Relaxed structures: MoReTe4

In a sheet of MoReTe4, every Re atom was replaced by Nb or W. Each began in the structure of MoReTe4, and the atoms and the in-plane lattice relaxed within its symmetry.

A sheet of MoReTe4, unstable to distortion according to a learned potential, relaxed in PBE (CP2K):
6
Lattice="0 -6.3059 0 3.4452 0 0 0 0 16.8113" pbc="T T F"
Te 0 -2.085 6.371
Te 1.723 -5.284 6.795
Re 0 -3.824 8.406
Mo 1.723 -1.362 8.406
Te 1.723 -5.284 10.016
Te 0 -2.085 10.441

A sheet of MoNbTe4, relaxed in PBEsol (GPAW):
6
Lattice="0 -6.0864 0 3.5231 0 0 0 0 17.065" pbc="T T F"
Te 1.762 -5.087 6.624
Te 0 -2 6.756
Nb 0 -4.135 8.533
Mo 1.762 -0.919 8.533
Te 0 -2 10.309
Te 1.762 -5.087 10.441

A sheet of MoNbTe4, relaxed in PBE (CP2K):
6
Lattice="0 -6.2991 0 3.6483 0 0 0 0 17.065" pbc="T T F"
Te 1.824 -5.261 6.636
Te 0 -2.071 6.751
Nb 0 -4.277 8.533
Mo 1.824 -0.961 8.533
Te 0 -2.071 10.314
Te 1.824 -5.261 10.429

A sheet of MoWTe4, relaxed in PBEsol (GPAW):
6
Lattice="0 -6.038 0 3.4868 0 0 0 0 17.0483" pbc="T T F"
Te 1.743 -5.029 6.718
Te 0 -2.001 6.719
W 0 -4.015 8.524
Mo 1.743 -1.002 8.524
Te 1.743 -5.029 10.33
Te 0 -2.001 10.33

A sheet of MoNbTe4, held on the lattice of MoReTe4, relaxed in PBEsol (GPAW):
6
Lattice="0 -6.1674 0 3.348 0 0 0 0 16.8113" pbc="T T F"
Te 1.674 -5.164 6.493
Te 0 -2.036 6.571
Nb 0 -4.103 8.406
Mo 1.674 -0.981 8.406
Te 0 -2.036 10.24
Te 1.674 -5.164 10.319

A sheet of MoNbTe4, held on the lattice of MoReTe4, relaxed in PBE (CP2K):
6
Lattice="0 -6.304 0 3.4448 0 0 0 0 16.8113" pbc="T T F"
Te 1.722 -5.274 6.478
Te 0 -2.083 6.564
Nb 0 -4.213 8.406
Mo 1.722 -0.99 8.406
Te 0 -2.083 10.247
Te 1.722 -5.274 10.334
